Relaxed structures: Al2BN3

Hydrostatic pressure was applied to Al2BN3. The atoms and the lattice relaxed at each pressure.

Al2BN3 (P3m1), unstable to distortion according to a learned potential, relaxed in r2SCAN (VASP):
{"group": "P3m1", "cell": {"a": 2.95, "c": 14.289}, "sites": [["Al", "1b", "1/3", "2/3", 0.6656], ["Al", "1c", "2/3", "1/3", 0.1655], ["Al", "1c", "2/3", "1/3", 0.4869], ["Al", "1c", "2/3", "1/3", 0.8442], ["B", "1b", "1/3", "2/3", 0.0137], ["B", "1b", "1/3", "2/3", 0.335], ["N", "1b", "1/3", "2/3", 0.1197], ["N", "1b", "1/3", "2/3", 0.4411], ["N", "1b", "1/3", "2/3", 0.7963], ["N", "1c", "2/3", "1/3", 0.2978], ["N", "1c", "2/3", "1/3", 0.6176], ["N", "1c", "2/3", "1/3", 0.9765]]}

Al2BN3 (P3m1), at 2 GPa, relaxed in r2SCAN (VASP):
{"group": "P3m1", "cell": {"a": 2.941, "c": 14.256}, "sites": [["Al", "1b", "1/3", "2/3", 0.6657], ["Al", "1c", "2/3", "1/3", 0.1656], ["Al", "1c", "2/3", "1/3", 0.487], ["Al", "1c", "2/3", "1/3", 0.8442], ["B", "1b", "1/3", "2/3", 0.0136], ["B", "1b", "1/3", "2/3", 0.3349], ["N", "1b", "1/3", "2/3", 0.1197], ["N", "1b", "1/3", "2/3", 0.441], ["N", "1b", "1/3", "2/3", 0.7963], ["N", "1c", "2/3", "1/3", 0.2978], ["N", "1c", "2/3", "1/3", 0.6176], ["N", "1c", "2/3", "1/3", 0.9765]]}

Al2BN3 (P3m1), at 2 GPa, relaxed in PBEsol (GPAW):
{"group": "P3m1", "cell": {"a": 2.943, "c": 14.339}, "sites": [["Al", "1b", "1/3", "2/3", 0.6661], ["Al", "1c", "2/3", "1/3", 0.166], ["Al", "1c", "2/3", "1/3", 0.4868], ["Al", "1c", "2/3", "1/3", 0.8452], ["B", "1b", "1/3", "2/3", 0.0135], ["B", "1b", "1/3", "2/3", 0.3343], ["N", "1b", "1/3", "2/3", 0.119], ["N", "1b", "1/3", "2/3", 0.4397], ["N", "1b", "1/3", "2/3", 0.7965], ["N", "1c", "2/3", "1/3", 0.2982], ["N", "1c", "2/3", "1/3", 0.6172], ["N", "1c", "2/3", "1/3", 0.9775]]}

Al2BN3 (P3m1), at 4 GPa, relaxed in r2SCAN (VASP):
{"group": "P3m1", "cell": {"a": 2.933, "c": 14.224}, "sites": [["Al", "1b", "1/3", "2/3", 0.6657], ["Al", "1c", "2/3", "1/3", 0.1656], ["Al", "1c", "2/3", "1/3", 0.487], ["Al", "1c", "2/3", "1/3", 0.8443], ["B", "1b", "1/3", "2/3", 0.0134], ["B", "1b", "1/3", "2/3", 0.3348], ["N", "1b", "1/3", "2/3", 0.1197], ["N", "1b", "1/3", "2/3", 0.441], ["N", "1b", "1/3", "2/3", 0.7963], ["N", "1c", "2/3", "1/3", 0.2978], ["N", "1c", "2/3", "1/3", 0.6176], ["N", "1c", "2/3", "1/3", 0.9765]]}

Al2BN3 (P3m1), at 4 GPa, relaxed in PBEsol (GPAW):
{"group": "P3m1", "cell": {"a": 2.934, "c": 14.307}, "sites": [["Al", "1b", "1/3", "2/3", 0.6661], ["Al", "1c", "2/3", "1/3", 0.1661], ["Al", "1c", "2/3", "1/3", 0.4869], ["Al", "1c", "2/3", "1/3", 0.8453], ["B", "1b", "1/3", "2/3", 0.0134], ["B", "1b", "1/3", "2/3", 0.3342], ["N", "1b", "1/3", "2/3", 0.1189], ["N", "1b", "1/3", "2/3", 0.4397], ["N", "1b", "1/3", "2/3", 0.7964], ["N", "1c", "2/3", "1/3", 0.2982], ["N", "1c", "2/3", "1/3", 0.6172], ["N", "1c", "2/3", "1/3", 0.9775]]}

Al2BN3 (P3m1), at 6 GPa, relaxed in r2SCAN (VASP):
{"group": "P3m1", "cell": {"a": 2.925, "c": 14.193}, "sites": [["Al", "1b", "1/3", "2/3", 0.6658], ["Al", "1c", "2/3", "1/3", 0.1657], ["Al", "1c", "2/3", "1/3", 0.4871], ["Al", "1c", "2/3", "1/3", 0.8443], ["B", "1b", "1/3", "2/3", 0.0133], ["B", "1b", "1/3", "2/3", 0.3347], ["N", "1b", "1/3", "2/3", 0.1197], ["N", "1b", "1/3", "2/3", 0.441], ["N", "1b", "1/3", "2/3", 0.7963], ["N", "1c", "2/3", "1/3", 0.2979], ["N", "1c", "2/3", "1/3", 0.6176], ["N", "1c", "2/3", "1/3", 0.9766]]}

Al2BN3 (P3m1), at 6 GPa, relaxed in PBEsol (GPAW):
{"group": "P3m1", "cell": {"a": 2.926, "c": 14.275}, "sites": [["Al", "1b", "1/3", "2/3", 0.6662], ["Al", "1c", "2/3", "1/3", 0.1662], ["Al", "1c", "2/3", "1/3", 0.487], ["Al", "1c", "2/3", "1/3", 0.8453], ["B", "1b", "1/3", "2/3", 0.0133], ["B", "1b", "1/3", "2/3", 0.3341], ["N", "1b", "1/3", "2/3", 0.1189], ["N", "1b", "1/3", "2/3", 0.4397], ["N", "1b", "1/3", "2/3", 0.7964], ["N", "1c", "2/3", "1/3", 0.2982], ["N", "1c", "2/3", "1/3", 0.6172], ["N", "1c", "2/3", "1/3", 0.9775]]}

Al2BN3 (P3m1), at 8 GPa, relaxed in r2SCAN (VASP):
{"group": "P3m1", "cell": {"a": 2.917, "c": 14.163}, "sites": [["Al", "1b", "1/3", "2/3", 0.6658], ["Al", "1c", "2/3", "1/3", 0.1658], ["Al", "1c", "2/3", "1/3", 0.4872], ["Al", "1c", "2/3", "1/3", 0.8444], ["B", "1b", "1/3", "2/3", 0.0132], ["B", "1b", "1/3", "2/3", 0.3346], ["N", "1b", "1/3", "2/3", 0.1196], ["N", "1b", "1/3", "2/3", 0.441], ["N", "1b", "1/3", "2/3", 0.7963], ["N", "1c", "2/3", "1/3", 0.2979], ["N", "1c", "2/3", "1/3", 0.6176], ["N", "1c", "2/3", "1/3", 0.9766]]}

Al2BN3 (P3m1), at 8 GPa, relaxed in PBEsol (GPAW):
{"group": "P3m1", "cell": {"a": 2.917, "c": 14.245}, "sites": [["Al", "1b", "1/3", "2/3", 0.6663], ["Al", "1c", "2/3", "1/3", 0.1662], ["Al", "1c", "2/3", "1/3", 0.487], ["Al", "1c", "2/3", "1/3", 0.8454], ["B", "1b", "1/3", "2/3", 0.0132], ["B", "1b", "1/3", "2/3", 0.334], ["N", "1b", "1/3", "2/3", 0.1188], ["N", "1b", "1/3", "2/3", 0.4396], ["N", "1b", "1/3", "2/3", 0.7964], ["N", "1c", "2/3", "1/3", 0.2983], ["N", "1c", "2/3", "1/3", 0.6172], ["N", "1c", "2/3", "1/3", 0.9775]]}
